Relaxed structures: Ge2SiN4

In Ge2SiN4, every Si atom was replaced by Sn or Hf. Each began in the structure of Ge2SiN4, and the atoms and the lattice relaxed within its symmetry.

Ge2SiN4 (R3m), relaxed in PBEsol (GPAW):
{"group": "R3m", "cell": {"a": 5.723, "c": 14.002}, "sites": [["Ge", "3a", 0, 0, 0.501], ["Ge", "9b", 0.1668, 0.3335, 0.7083], ["N", "3a", 0, 0, 0.1204], ["N", "3a", 0, 0, 0.6341], ["N", "9b", 0.0161, 0.5081, 0.6229], ["N", "9b", 0.1808, 0.3615, 0.4591], ["Si", "3a", 0, 0, 0.2488], ["Si", "3a", 0, 0, 0.8748]]}
